Relaxed structures: MoIr3

In MoIr3, a fraction x of the Ir atoms was replaced by Pt. Every composition used one cell of 8 atoms with 6 of these sites, and the atoms and the lattice relaxed.

MoIr3 (P63/mmc), relaxed in LDA (SIESTA):
{"group": "P6_3/mmc", "cell": {"a": 5.45, "c": 4.346}, "sites": [["Ir", "6h", 0.1665, 0.3329, 0.25], ["Mo", "2d", "1/3", "2/3", 0.75]]}

Mo2Ir5Pt (Amm2), relaxed in OFR2 (VASP) (doubtful: the result may have an error that comes from the set-up or the analysis):
{"group": "Amm2", "cell": {"a": 4.396, "b": 5.515, "c": 9.514}, "sites": [["Ir", "2b", 0.5, 0, 0.8347], ["Ir", "4d", 0, 0.2473, 0.9154], ["Ir", "4e", 0.5, 0.248, 0.5833], ["Mo", "2a", 0, 0, 0.6648], ["Mo", "2b", 0.5, 0, 0.3354], ["Pt", "2a", 0, 0, 0.1676]]}

Mo2Ir5Pt (Amm2), relaxed in LDA (SIESTA) (doubtful: the result may have an error that comes from the set-up or the analysis):
{"group": "Amm2", "cell": {"a": 4.363, "b": 5.473, "c": 9.439}, "sites": [["Ir", "2b", 0.5, 0, 0.8345], ["Ir", "4d", 0, 0.2479, 0.9155], ["Ir", "4e", 0.5, 0.2484, 0.5834], ["Mo", "2a", 0, 0, 0.665], ["Mo", "2b", 0.5, 0, 0.3355], ["Pt", "2a", 0, 0, 0.1673]]}

Mo2Ir3Pt3 (Pm), relaxed in PBEsol (VASP) (doubtful: the result may have an error that comes from the set-up or the analysis):
{"group": "Pm", "cell": {"a": 5.491, "b": 4.448, "c": 5.505, "beta": 119.64}, "sites": [["Ir", "1a", 0.17, 0, 0.3381], ["Ir", "1b", 0.3336, 0.5, 0.1644], ["Ir", "1b", 0.8323, 0.5, 0.6576], ["Mo", "1a", 0.6679, 0, 0.3391], ["Mo", "1b", 0.3317, 0.5, 0.6605], ["Pt", "1a", 0.1699, 0, 0.8393], ["Pt", "1a", 0.6615, 0, 0.8338], ["Pt", "1b", 0.8331, 0.5, 0.1672]]}

Mo2Ir3Pt3 (Pm), relaxed in OFR2 (VASP) (doubtful: the result may have an error that comes from the set-up or the analysis):
{"group": "Pm", "cell": {"a": 5.495, "b": 4.459, "c": 5.513, "beta": 119.6}, "sites": [["Ir", "1a", 0.1703, 0, 0.3392], ["Ir", "1b", 0.3337, 0.5, 0.1641], ["Ir", "1b", 0.8319, 0.5, 0.6564], ["Mo", "1a", 0.6681, 0, 0.3397], ["Mo", "1b", 0.3314, 0.5, 0.6597], ["Pt", "1a", 0.1702, 0, 0.84], ["Pt", "1a", 0.6613, 0, 0.8341], ["Pt", "1b", 0.833, 0.5, 0.1668]]}

Mo2Ir3Pt3 (Pm), relaxed in LDA (SIESTA) (doubtful: the result may have an error that comes from the set-up or the analysis):
{"group": "Pm", "cell": {"a": 5.454, "b": 4.421, "c": 5.47, "beta": 119.6}, "sites": [["Ir", "1a", 0.1696, 0, 0.3386], ["Ir", "1b", 0.3345, 0.5, 0.1646], ["Ir", "1b", 0.8323, 0.5, 0.6579], ["Mo", "1a", 0.6675, 0, 0.339], ["Mo", "1b", 0.3316, 0.5, 0.6603], ["Pt", "1a", 0.1691, 0, 0.8387], ["Pt", "1a", 0.6623, 0, 0.8343], ["Pt", "1b", 0.8331, 0.5, 0.1666]]}

Mo2IrPt5 (Amm2), relaxed in OFR2 (VASP) (doubtful: the result may have an error that comes from the set-up or the analysis):
{"group": "Amm2", "cell": {"a": 4.561, "b": 5.481, "c": 9.575}, "sites": [["Ir", "2b", 0.5, 0, 0.8261], ["Mo", "2a", 0, 0, 0.6696], ["Mo", "2b", 0.5, 0, 0.3315], ["Pt", "2a", 0, 0, 0.1723], ["Pt", "4d", 0, 0.2446, 0.4168], ["Pt", "4e", 0.5, 0.2446, 0.5834]]}

Mo2IrPt5 (Amm2), relaxed in LDA (SIESTA) (doubtful: the result may have an error that comes from the set-up or the analysis):
{"group": "Amm2", "cell": {"a": 4.507, "b": 5.446, "c": 9.513}, "sites": [["Ir", "2b", 0.5, 0, 0.8267], ["Mo", "2a", 0, 0, 0.6696], ["Mo", "2b", 0.5, 0, 0.3315], ["Pt", "2a", 0, 0, 0.172], ["Pt", "4d", 0, 0.2456, 0.417], ["Pt", "4e", 0.5, 0.2452, 0.5831]]}

MoPt3 (P63/mmc), relaxed in r2SCAN (VASP):
{"group": "P6_3/mmc", "cell": {"a": 5.53, "c": 4.618}, "sites": [["Mo", "2d", "1/3", "2/3", 0.75], ["Pt", "6h", 0.1712, 0.3423, 0.25]]}

MoPt3 (P63/mmc), relaxed in OFR2 (VASP):
{"group": "P6_3/mmc", "cell": {"a": 5.509, "c": 4.592}, "sites": [["Mo", "2d", "1/3", "2/3", 0.75], ["Pt", "6h", 0.1711, 0.3422, 0.25]]}

MoPt3 (P63/mmc), relaxed in LDA (SIESTA):
{"group": "P6_3/mmc", "cell": {"a": 5.469, "c": 4.544}, "sites": [["Mo", "2d", "1/3", "2/3", 0.75], ["Pt", "6h", 0.1707, 0.3414, 0.25]]}
